YNbO4 (F-43m)

This crystal was modelled from AlNbO4 (F-43m) by replacing Al by Y.

Method
We optimised the atoms and lattice with plane-wave r2SCAN in our DFT code, keeping the symmetry. For comparison we relaxed it with the hybrid HSE06 (VASP) and PBEsol (our DFT code).

Computing times, on virtual CPUs of a shared AMD EPYC server
Method | k-points | One run
r2SCAN (our DFT code) | 5×5×5 | 18 s on 1 CPU
PBEsol (our DFT code) | 5×5×5 | 16 s on 1 CPU
r2SCAN+D3(BJ)-ATM (our DFT code) | 5×5×5 | 14 s on 1 CPU
DD-r2SCANH (VASP) | 3×3×3 | not given
HSE06 (VASP) | 3×3×3 | not given
One run is the wall time to compute the 6-atom cell from scratch, at fixed geometry with those k-points, plus any analysis of its bands, orbitals and charges, which differs between methods. One run of DD-r2SCANH (VASP) leaves out the run for its permittivity. Semilocal runs correct the energies, forces and stresses of HSE06 (VASP) for a coarse k-mesh, and a single run's time leaves them out.

The HSE06 k-mesh is coarse, which can put its gap about 0.05 eV off.

Structure
{"space_group": "F-43m (No. 216)", "abc_angstrom": [9.169, 9.169, 9.169], "angles": [90, 90, 90], "sites": [["O", "16e", 0.1339, 0.1339, 0.1339], ["Y", "4a", 0, 0, 0], ["Nb", "4c", 0.25, 0.25, 0.25]]}

Y has 4 O at 2.13 Å; Nb has 4 O at 1.84 Å.

Properties
Property | Method and value
Band gap (eV) | r2SCAN gives 5.34, HSE06 gives 6.14, PBEsol gives 4.78
Formation energy (eV/atom) | r2SCAN gives −3.145, HSE06 gives −3.160, PBEsol gives −2.963
Volume per atom (Å³) | r2SCAN gives 32.12, HSE06 gives 31.72, PBEsol gives 31.78
Mean static permittivity | r2SCAN gives 4.0, PBEsol gives 4.2
Bulk modulus (GPa) | HSE06 gives 69, PBEsol gives 67
Harmonic-mean electron mass (m_e) | r2SCAN gives 0.939, HSE06 gives 0.738, PBEsol gives 1.019

In r2SCAN the gap is direct; the valence edge is mainly O p; the conduction edge is mainly Nb d and Y d. The hybrid DD-r2SCANH in the program VASP disagrees on the band gap, giving 8.76 eV.

Experiment
A sample of this composition has been made, with a cell that fits C2/c (quoted by Mindat.org (n.d.)).

Stability
At 0 K, r2SCAN finds no imaginary vibration at the zone centre, though the machine-learned potential SevenNet-0+D3(BJ) finds it unstable, with imaginary vibration at the zone centre (down to 63i cm⁻¹).